Relaxed structures: CaGeP2O8

In CaGeP2O8, one Ge atom in 4 was replaced by Si or Bi. All runs used one cell of 48 atoms, in which the atoms and the lattice relaxed.

CaGeP2O8 (C2/c), relaxed in HSE06:
{"group": "C2/c", "cell": {"a": 15.873, "b": 5.075, "c": 7.827, "beta": 117.25}, "sites": [["Ca", "4e", 0, 0.3327, 0.75], ["Ge", "4c", 0.25, 0.25, 0], ["O", "8f", 0.0458, 0.2782, 0.0917], ["O", "8f", 0.1445, 0.0294, 0.8555], ["O", "8f", 0.1621, 0.4659, 0.4], ["O", "8f", 0.2245, 0.2291, 0.2031], ["P", "8f", 0.143, 0.2365, 0.2542]]}

Si substituting for Ge in CaGeP2O8 (C2/c), 1 in 4, relaxed in HSE06:
{"group": "P-1", "cell": {"a": 8.315, "b": 8.566, "c": 9.29, "alpha": 104.58, "beta": 101.53, "gamma": 113.16}, "sites": [["Ca", "2i", 0.2075, 0.2078, 0.458], ["Ca", "2i", 0.2879, 0.2886, 0.0405], ["Ge", "1d", 0.5, 0, 0], ["Ge", "1f", 0.5, 0, 0.5], ["Ge", "1g", 0, 0.5, 0.5], ["O", "2i", 0.0265, 0.7256, 0.0876], ["O", "2i", 0.0602, 0.7358, 0.6383], ["O", "2i", 0.1253, 0.5721, 0.8815], ["O", "2i", 0.1337, 0.0418, 0.6331], ["O", "2i", 0.1517, 0.5998, 0.3979], ["O", "2i", 0.1532, 0.0618, 0.1591], ["O", "2i", 0.1923, 0.4819, 0.6318], ["O", "2i", 0.2127, 0.5478, 0.1436], ["O", "2i", 0.2747, 0.9513, 0.3524], ["O", "2i", 0.3039, 0.0166, 0.8714], ["O", "2i", 0.3343, 0.4271, 0.3291], ["O", "2i", 0.3514, 0.9023, 0.1051], ["O", "2i", 0.3632, 0.4546, 0.8679], ["O", "2i", 0.3708, 0.9203, 0.6249], ["O", "2i", 0.4353, 0.7613, 0.8647], ["O", "2i", 0.4743, 0.7636, 0.4044], ["P", "2i", 0.2031, 0.9145, 0.1725], ["P", "2i", 0.2194, 0.9332, 0.6878], ["P", "2i", 0.2765, 0.5636, 0.8158], ["P", "2i", 0.2907, 0.5796, 0.3211], ["Si", "1c", 0, 0.5, 0]]}

Si substituting for Ge in CaGeP2O8 (C2/c), 1 in 4, relaxed in PBEsol:
{"group": "P-1", "cell": {"a": 8.239, "b": 8.525, "c": 9.267, "alpha": 104.58, "beta": 101.17, "gamma": 112.83}, "sites": [["Ca", "2i", 0.2069, 0.2071, 0.4573], ["Ca", "2i", 0.2888, 0.29, 0.0416], ["Ge", "1d", 0.5, 0, 0], ["Ge", "1f", 0.5, 0, 0.5], ["Ge", "1g", 0, 0.5, 0.5], ["O", "2i", 0.0219, 0.7253, 0.088], ["O", "2i", 0.0564, 0.7351, 0.6413], ["O", "2i", 0.1244, 0.5744, 0.8793], ["O", "2i", 0.1307, 0.0431, 0.6329], ["O", "2i", 0.1514, 0.6052, 0.3968], ["O", "2i", 0.1522, 0.0645, 0.1593], ["O", "2i", 0.1959, 0.4802, 0.629], ["O", "2i", 0.216, 0.5483, 0.1415], ["O", "2i", 0.2706, 0.9506, 0.3544], ["O", "2i", 0.3004, 0.0182, 0.8741], ["O", "2i", 0.3357, 0.4249, 0.3292], ["O", "2i", 0.3516, 0.8969, 0.1062], ["O", "2i", 0.3668, 0.4529, 0.8676], ["O", "2i", 0.3719, 0.9169, 0.6274], ["O", "2i", 0.4393, 0.7618, 0.862], ["O", "2i", 0.4793, 0.7637, 0.4036], ["P", "2i", 0.2011, 0.9145, 0.173], ["P", "2i", 0.2175, 0.9334, 0.6891], ["P", "2i", 0.2787, 0.5632, 0.8143], ["P", "2i", 0.2927, 0.58, 0.3206], ["Si", "1c", 0, 0.5, 0]]}

Si substituting for Ge in CaGeP2O8 (C2/c), 1 in 4, relaxed in r2SCAN:
{"group": "P-1", "cell": {"a": 8.23, "b": 8.539, "c": 9.258, "alpha": 104.71, "beta": 101.07, "gamma": 112.95}, "sites": [["Ca", "2i", 0.2095, 0.2096, 0.4598], ["Ca", "2i", 0.2863, 0.2874, 0.0392], ["Ge", "1d", 0.5, 0, 0], ["Ge", "1f", 0.5, 0, 0.5], ["Ge", "1g", 0, 0.5, 0.5], ["O", "2i", 0.0238, 0.7251, 0.0891], ["O", "2i", 0.0573, 0.7348, 0.64], ["O", "2i", 0.1255, 0.5741, 0.8804], ["O", "2i", 0.1313, 0.0423, 0.6345], ["O", "2i", 0.151, 0.0622, 0.1596], ["O", "2i", 0.1513, 0.6026, 0.3967], ["O", "2i", 0.1956, 0.4827, 0.6299], ["O", "2i", 0.2151, 0.5479, 0.142], ["O", "2i", 0.2721, 0.9507, 0.3541], ["O", "2i", 0.3008, 0.0158, 0.8732], ["O", "2i", 0.337, 0.4271, 0.3293], ["O", "2i", 0.3516, 0.8994, 0.1062], ["O", "2i", 0.3661, 0.454, 0.8662], ["O", "2i", 0.3708, 0.9179, 0.6261], ["O", "2i", 0.4384, 0.7623, 0.8631], ["O", "2i", 0.4773, 0.7642, 0.4028], ["P", "2i", 0.2013, 0.9142, 0.1736], ["P", "2i", 0.2173, 0.9326, 0.689], ["P", "2i", 0.2789, 0.5642, 0.8144], ["P", "2i", 0.2926, 0.5801, 0.3203], ["Si", "1c", 0, 0.5, 0]]}

Bi substituting for Ge in CaGeP2O8 (C2/c), 1 in 4, spin-polarized, relaxed in HSE06:
{"group": "P-1", "cell": {"a": 8.455, "b": 8.687, "c": 9.502, "alpha": 103.8, "beta": 102.05, "gamma": 113.18}, "sites": [["Bi", "1c", 0, 0.5, 0], ["Ca", "2i", 0.2134, 0.212, 0.4644], ["Ca", "2i", 0.2936, 0.2858, 0.0251], ["Ge", "1d", 0.5, 0, 0], ["Ge", "1f", 0.5, 0, 0.5], ["Ge", "1g", 0, 0.5, 0.5], ["O", "2i", 0.0233, 0.7698, 0.1017], ["O", "2i", 0.0592, 0.7375, 0.6255], ["O", "2i", 0.1384, 0.0458, 0.6367], ["O", "2i", 0.1429, 0.6026, 0.86], ["O", "2i", 0.1444, 0.5956, 0.3907], ["O", "2i", 0.1897, 0.098, 0.1693], ["O", "2i", 0.2065, 0.4975, 0.6271], ["O", "2i", 0.2493, 0.5331, 0.1639], ["O", "2i", 0.2826, 0.9594, 0.3508], ["O", "2i", 0.3043, 0.0071, 0.8636], ["O", "2i", 0.3451, 0.9007, 0.1015], ["O", "2i", 0.3456, 0.4394, 0.3768], ["O", "2i", 0.3664, 0.4672, 0.8642], ["O", "2i", 0.3693, 0.9247, 0.6216], ["O", "2i", 0.4544, 0.7727, 0.8667], ["O", "2i", 0.4735, 0.7665, 0.4175], ["P", "2i", 0.2151, 0.9387, 0.1782], ["P", "2i", 0.2194, 0.9322, 0.6834], ["P", "2i", 0.2908, 0.5793, 0.8059], ["P", "2i", 0.3008, 0.5782, 0.3419]]}

Bi substituting for Ge in CaGeP2O8 (C2/c), 1 in 4, spin-polarized, relaxed in PBEsol:
{"group": "P-1", "cell": {"a": 8.374, "b": 8.653, "c": 9.484, "alpha": 103.86, "beta": 101.64, "gamma": 112.9}, "sites": [["Bi", "1c", 0, 0.5, 0], ["Ca", "2i", 0.2115, 0.2102, 0.4629], ["Ca", "2i", 0.2957, 0.2871, 0.0261], ["Ge", "1d", 0.5, 0, 0], ["Ge", "1f", 0.5, 0, 0.5], ["Ge", "1g", 0, 0.5, 0.5], ["O", "2i", 0.0171, 0.7708, 0.102], ["O", "2i", 0.0551, 0.7375, 0.6274], ["O", "2i", 0.1363, 0.0476, 0.6361], ["O", "2i", 0.1407, 0.6088, 0.8561], ["O", "2i", 0.1461, 0.5998, 0.3902], ["O", "2i", 0.1878, 0.1003, 0.1717], ["O", "2i", 0.2092, 0.4949, 0.6247], ["O", "2i", 0.2551, 0.5343, 0.1625], ["O", "2i", 0.2771, 0.9562, 0.3528], ["O", "2i", 0.3012, 0.0096, 0.8663], ["O", "2i", 0.3441, 0.8961, 0.1028], ["O", "2i", 0.349, 0.4371, 0.3757], ["O", "2i", 0.3668, 0.4676, 0.8666], ["O", "2i", 0.3712, 0.9213, 0.6247], ["O", "2i", 0.458, 0.7738, 0.8636], ["O", "2i", 0.4801, 0.767, 0.4178], ["P", "2i", 0.2121, 0.938, 0.1793], ["P", "2i", 0.218, 0.9329, 0.6846], ["P", "2i", 0.2911, 0.58, 0.8049], ["P", "2i", 0.3043, 0.5784, 0.3413]]}

Bi substituting for Ge in CaGeP2O8 (C2/c), 1 in 4, spin-polarized, relaxed in r2SCAN:
{"group": "P-1", "cell": {"a": 8.359, "b": 8.673, "c": 9.462, "alpha": 104.08, "beta": 101.38, "gamma": 113.0}, "sites": [["Bi", "1c", 0, 0.5, 0], ["Ca", "2i", 0.2137, 0.2129, 0.4644], ["Ca", "2i", 0.2947, 0.2863, 0.0262], ["Ge", "1d", 0.5, 0, 0], ["Ge", "1f", 0.5, 0, 0.5], ["Ge", "1g", 0, 0.5, 0.5], ["O", "2i", 0.0185, 0.77, 0.1028], ["O", "2i", 0.0564, 0.7369, 0.627], ["O", "2i", 0.136, 0.0459, 0.6378], ["O", "2i", 0.1415, 0.6075, 0.857], ["O", "2i", 0.1463, 0.5974, 0.39], ["O", "2i", 0.187, 0.098, 0.1728], ["O", "2i", 0.2089, 0.4969, 0.6249], ["O", "2i", 0.2554, 0.5373, 0.1622], ["O", "2i", 0.2784, 0.9557, 0.3526], ["O", "2i", 0.3013, 0.0073, 0.866], ["O", "2i", 0.3444, 0.898, 0.1027], ["O", "2i", 0.3507, 0.4393, 0.3724], ["O", "2i", 0.3667, 0.4685, 0.8645], ["O", "2i", 0.3703, 0.9224, 0.6237], ["O", "2i", 0.4567, 0.774, 0.8639], ["O", "2i", 0.4788, 0.7678, 0.4174], ["P", "2i", 0.2122, 0.9373, 0.18], ["P", "2i", 0.2176, 0.932, 0.685], ["P", "2i", 0.2917, 0.5807, 0.8044], ["P", "2i", 0.3049, 0.5795, 0.3402]]}
